Crystal record: W4Se5STe2 (P1)

W4Se5STe2 was modelled from W2S3Te (Cm; itself made from WS2 by substitution) by replacing 83.3% of the S by Se in an ordered pattern.

How was it computed?
The geometry is from r2SCAN+D3(BJ) (our DFT code, 500 eV cutoff). Values from the hybrid HSE06+D3(BJ) (our DFT code) follow a separate relaxation.

Computing times, on virtual CPUs of a shared AMD EPYC server
Method | k-points | One run
r2SCAN+D3(BJ) (our DFT code) | 5×5×4 | 4.5 min on 1 CPU
HISS (our DFT code) | 3×3×2 | 84 s on 2 CPUs
HSE06+D3(BJ) (our DFT code) | 3×3×3 | 1.7 min on 2 CPUs
One run is the wall time to compute the 12-atom cell from scratch, at fixed geometry with those k-points, plus any analysis of its bands, orbitals and charges, which differs between methods. Semilocal runs correct the energies, forces and stresses of HSE06+D3(BJ) (our DFT code) for a coarse k-mesh, and a single run's time leaves them out.

Spin-orbit coupling is left out of the properties listed below, though the crystal holds Te and W. The formation energy's elemental references include the S8 molecule. HSE06+D3(BJ) (our DFT code): In tests on layered crystals, this functional made a layer's own lattice about 1% too small, and put the layers about 3% too close. The HSE06+D3(BJ) k-mesh is coarse, which can put its gap about 0.05 eV off.

What does the calculation predict?
Method | Band gap (eV) | Formation energy (eV/atom) | Volume per atom (Å³) | Bulk modulus (GPa)
r2SCAN+D3(BJ) | 1.01 | −0.510 | 21.57 | n/a
HSE06+D3(BJ) | 1.15 | −0.534 | 19.81 | 70

In r2SCAN+D3(BJ) the gap is indirect; the valence edge is mainly W d; the conduction edge is mainly W d. rVV10 in our DFT code disagrees on the bulk modulus, giving 48 GPa. MN12-L in the program VASP has no result, as it failed a test of convergence.

What is known of its stability?
At 0 K, r2SCAN+D3(BJ) finds no imaginary vibration at the zone centre. Its r2SCAN+D3(BJ) energy of mixing from W2S3Te and W2Se3Te in the Cm structure is +3 meV/atom.

Where are the atoms?
The crystal is triclinic (P1). Its primitive cell in POSCAR format:
W4Se5STe2
1.0
-0.8308 -3.3402 5.7192
0.8335 -3.3402 -5.7188
6.7798 1.6674 -0.0365
Se S Te W
5 1 2 4
Direct
0.0808 0.7898 0.7413
0.2464 0.8715 0.2356
0.7476 0.3724 0.2419
0.5805 0.7936 0.748
0.081 0.2939 0.7483
0.5888 0.2947 0.765
0.2579 0.3767 0.2691
0.7562 0.8769 0.2681
0.4963 0.005 0.99
0.9905 0.4986 0.9908
0.5006 0.4939 0.9889
0.9985 0.9957 0.9885